Crystal record: HfVTe4 (P-3m1)

This crystal was derived from HfTe2 (P-3m1) by making a 1 + 1 superlattice of Hf and V (0001) planes.

How was it computed?
The geometry is from rVV10 (our DFT code, 420 eV cutoff) under symmetry constraints. Single-point runs followed with LDA+SOC (VASP).

Computing times, on virtual CPUs of a shared AMD EPYC server
Method | k-points | One run
rVV10 (our DFT code) | 11×11×3 | 56 s on 1 CPU
LDA+SOC (VASP) | 11×11×3 | not given
r2SCAN+D3(BJ) (our DFT code) | 11×11×3 | 74 s on 1 CPU
SCAN+rVV10 (VASP) | 11×11×3 | not given
PBEsol+DMFT (w2dynamics) | 10×10×2 | not given
One run is the wall time to compute the 6-atom cell from scratch, at fixed geometry with those k-points, plus any analysis of its bands, orbitals and charges, which differs between methods. DMFT's k-points and times are for primitive cells, which can have fewer atoms, and one run covers its bands and all the iterations of its loop.

A machine-learned potential finds that this structure, once disturbed, distorts and gains at least 12 meV per atom. Bulk HfVTe4 (1 + 1 superlattice) was computed with parallel spins. At its relaxed geometry under rVV10, the lower of two antiparallel starts ends within 15 meV per magnetic atom, so the true order is left open. The geometry comes from the rVV10 functional, which tends to make lattice constants too large, by up to about 3%.

Where are the atoms?
The crystal is trigonal (P-3m1). Its primitive cell in JSON:
{"lattice_angstrom": [[3.8876, 0.0, 0.0], [-1.9438, 3.3668, 0.0], [0.0, 0.0, 13.2195]], "species": ["Te", "Te", "Te", "Te", "V", "Hf"], "fractional": [[0.3333, 0.6667, 0.1225], [0.3333, 0.6667, 0.6388], [0.6667, 0.3333, 0.3612], [0.6667, 0.3333, 0.8775], [0.0, 0.0, 0.0], [0.0, 0.0, 0.5]]}

What does the calculation predict?
Property | rVV10 | LDA+SOC
Formation energy (eV/atom) | −0.482 | n/a
Spin moment per atom (μB) | 0.21 | 0.20
Volume per atom (Å³) | 28.84 | n/a
Bulk modulus (GPa) | 33 | n/a

It has no band gap in rVV10. LDA in the program GPAW disagrees on the volume per atom, giving 24.83 Å³. r2SCAN+D3(BJ) in our DFT code disagrees on the formation energy, giving −0.680 eV/atom. The hybrid HSE06+D3(BJ) in the program VASP has no result, as it failed a test of convergence. Dynamical mean-field theory (PBEsol+DMFT in w2dynamics; U = 4.9 eV and J = 0.64 eV on V d; a static U of 2 eV on Te p) describes the paramagnet at 600 K. Such results depend on U and J, and some true Mott insulators stay metals. The paramagnet is a metal whose quasiparticles are damped, so its mass enhancement is rough. It has a mass enhancement of 2.6 and unscreened d moments of up to 1.6 μB.

What is known of its stability?
At 0 K, rVV10 finds no imaginary vibration at the zone centre, though r2SCAN+D3(BJ) in our DFT code finds almost no stiffness against one strain.